Relaxed structures: LiSr4Fe3O12

One point defect at a time was put into LiSr4Fe3O12: O vacancy (next to 2 Fe); Fe vacancy; Li-on-Sr antisite. The perfect cell has 40 atoms. Its lattice was held, and the atoms relaxed.

LiSr4Fe3O12 (Im-3m), spin-polarized, relaxed in r2SCAN:
{"group": "Im-3m", "cell": {"a": 7.657}, "sites": [["Fe", "6b", 0, 0, 0.5], ["Li", "2a", 0, 0, 0], ["O", "12d", 0, 0.25, 0.5], ["O", "12e", 0, 0, 0.2686], ["Sr", "8c", 0.25, 0.25, 0.25]]}

LiSr4Fe3O12 (Im-3m), spin-polarized, relaxed in PBEsol:
{"group": "Im-3m", "cell": {"a": 7.601}, "sites": [["Fe", "6b", 0, 0, 0.5], ["Li", "2a", 0, 0, 0], ["O", "12d", 0, 0.25, 0.5], ["O", "12e", 0, 0, 0.2672], ["Sr", "8c", 0.25, 0.25, 0.25]]}

LiSr4Fe3O12 (Im-3m), spin-polarized, relaxed in r2SCAN+rVV10:
{"group": "Im-3m", "cell": {"a": 7.627}, "sites": [["Fe", "6b", 0, 0, 0.5], ["Li", "2a", 0, 0, 0], ["O", "12d", 0, 0.25, 0.5], ["O", "12e", 0, 0, 0.2678], ["Sr", "8c", 0.25, 0.25, 0.25]]}

A neutral O vacancy (next to 2 Fe) in LiSr4Fe3O12 (Im-3m), 40-atom cell, spin-polarized, relaxed in r2SCAN:
{"group": "P-4m2", "cell": {"a": 7.657, "c": 7.657}, "sites": [["Fe", "2e", 0, 0, 0.2514], ["Fe", "2f", 0.5, 0.5, 0.2626], ["Fe", "2g", 0, 0.5, 0.7508], ["Li", "2g", 0, 0.5, 0.2455], ["O", "1a", 0, 0, 0], ["O", "1c", 0.5, 0.5, 0.5], ["O", "1d", 0, 0, 0.5], ["O", "2g", 0, 0.5, 0.5179], ["O", "2g", 0, 0.5, 0.9797], ["O", "4j", 0, 0.2319, 0.2524], ["O", "4j", 0, 0.2496, 0.748], ["O", "4k", 0.256, 0.5, 0.7581], ["O", "4k", 0.275, 0.5, 0.2207], ["Sr", "4h", 0.2422, 0.2422, 0], ["Sr", "4i", 0.245, 0.245, 0.5]]}

A neutral O vacancy (next to 2 Fe) in LiSr4Fe3O12 (Im-3m), 40-atom cell, spin-polarized, relaxed in PBEsol:
{"group": "P-4m2", "cell": {"a": 7.601, "c": 7.601}, "sites": [["Fe", "2e", 0, 0, 0.2514], ["Fe", "2f", 0.5, 0.5, 0.2623], ["Fe", "2g", 0, 0.5, 0.7511], ["Li", "2g", 0, 0.5, 0.2462], ["O", "1a", 0, 0, 0], ["O", "1c", 0.5, 0.5, 0.5], ["O", "1d", 0, 0, 0.5], ["O", "2g", 0, 0.5, 0.517], ["O", "2g", 0, 0.5, 0.9814], ["O", "4j", 0, 0.2332, 0.2526], ["O", "4j", 0, 0.2498, 0.7477], ["O", "4k", 0.2552, 0.5, 0.7603], ["O", "4k", 0.2733, 0.5, 0.2212], ["Sr", "4h", 0.2421, 0.2421, 0], ["Sr", "4i", 0.2448, 0.2448, 0.5]]}

A neutral O vacancy (next to 2 Fe) in LiSr4Fe3O12 (Im-3m), 40-atom cell, spin-polarized, relaxed in r2SCAN+rVV10:
{"group": "P-4m2", "cell": {"a": 7.627, "c": 7.627}, "sites": [["Fe", "2e", 0, 0, 0.2515], ["Fe", "2f", 0.5, 0.5, 0.262], ["Fe", "2g", 0, 0.5, 0.751], ["Li", "2g", 0, 0.5, 0.2459], ["O", "1a", 0, 0, 0], ["O", "1c", 0.5, 0.5, 0.5], ["O", "1d", 0, 0, 0.5], ["O", "2g", 0, 0.5, 0.5173], ["O", "2g", 0, 0.5, 0.9806], ["O", "4j", 0, 0.2326, 0.2525], ["O", "4j", 0, 0.2497, 0.7481], ["O", "4k", 0.2557, 0.5, 0.7585], ["O", "4k", 0.274, 0.5, 0.2211], ["Sr", "4h", 0.2423, 0.2423, 0], ["Sr", "4i", 0.2454, 0.2454, 0.5]]}

A neutral Fe vacancy in LiSr4Fe3O12 (Im-3m), 40-atom cell, spin-polarized, relaxed in r2SCAN:
{"group": "P4/mmm", "cell": {"a": 7.657, "c": 7.657}, "sites": [["Fe", "1c", 0.5, 0.5, 0], ["Fe", "2e", 0, 0.5, 0.5], ["Fe", "2f", 0, 0.5, 0], ["Li", "1a", 0, 0, 0], ["Li", "1d", 0.5, 0.5, 0.5], ["O", "2g", 0, 0, 0.2525], ["O", "2h", 0.5, 0.5, 0.2314], ["O", "4i", 0, 0.5, 0.2481], ["O", "4l", 0, 0.2674, 0], ["O", "4m", 0, 0.2676, 0.5], ["O", "4n", 0.25, 0.5, 0], ["O", "4o", 0.2341, 0.5, 0.5], ["Sr", "8r", 0.2427, 0.2427, 0.253]]}

A neutral Fe vacancy in LiSr4Fe3O12 (Im-3m), 40-atom cell, spin-polarized, relaxed in PBEsol:
{"group": "P4/mmm", "cell": {"a": 7.601, "c": 7.601}, "sites": [["Fe", "1c", 0.5, 0.5, 0], ["Fe", "2e", 0, 0.5, 0.5], ["Fe", "2f", 0, 0.5, 0], ["Li", "1a", 0, 0, 0], ["Li", "1d", 0.5, 0.5, 0.5], ["O", "2g", 0, 0, 0.2564], ["O", "2h", 0.5, 0.5, 0.232], ["O", "4i", 0, 0.5, 0.2477], ["O", "4l", 0, 0.2659, 0], ["O", "4m", 0, 0.2658, 0.5], ["O", "4n", 0.2498, 0.5, 0], ["O", "4o", 0.2362, 0.5, 0.5], ["Sr", "8r", 0.2447, 0.2447, 0.2563]]}

A neutral Fe vacancy in LiSr4Fe3O12 (Im-3m), 40-atom cell, spin-polarized, relaxed in r2SCAN+rVV10:
{"group": "P4/mmm", "cell": {"a": 7.627, "c": 7.627}, "sites": [["Fe", "1c", 0.5, 0.5, 0], ["Fe", "2e", 0, 0.5, 0.5], ["Fe", "2f", 0, 0.5, 0], ["Li", "1a", 0, 0, 0], ["Li", "1d", 0.5, 0.5, 0.5], ["O", "2g", 0, 0, 0.2534], ["O", "2h", 0.5, 0.5, 0.2321], ["O", "4i", 0, 0.5, 0.2483], ["O", "4l", 0, 0.2665, 0], ["O", "4m", 0, 0.2665, 0.5], ["O", "4n", 0.25, 0.5, 0], ["O", "4o", 0.2349, 0.5, 0.5], ["Sr", "8r", 0.2431, 0.2431, 0.253]]}
